Relaxed structures: WReS3Te

In WReS3Te, every W atom was replaced by V, Sn or Ta. Each began in the structure of WReS3Te, and the atoms and the lattice relaxed within its symmetry.

VReS3Te (P3m1), held on the lattice of WReS3Te, spin-polarized, relaxed in PBE+D3(BJ) (VASP):
{"group": "P3m1", "cell": {"a": 3.293, "c": 12.227}, "sites": [["Re", "1b", "1/3", "2/3", 0.7407], ["S", "1b", "1/3", "2/3", 0.3845], ["S", "1c", "2/3", "1/3", 0.6213], ["S", "1c", "2/3", "1/3", 0.8598], ["Te", "1b", "1/3", "2/3", 0.1194], ["V", "1c", "2/3", "1/3", 0.2744]]}
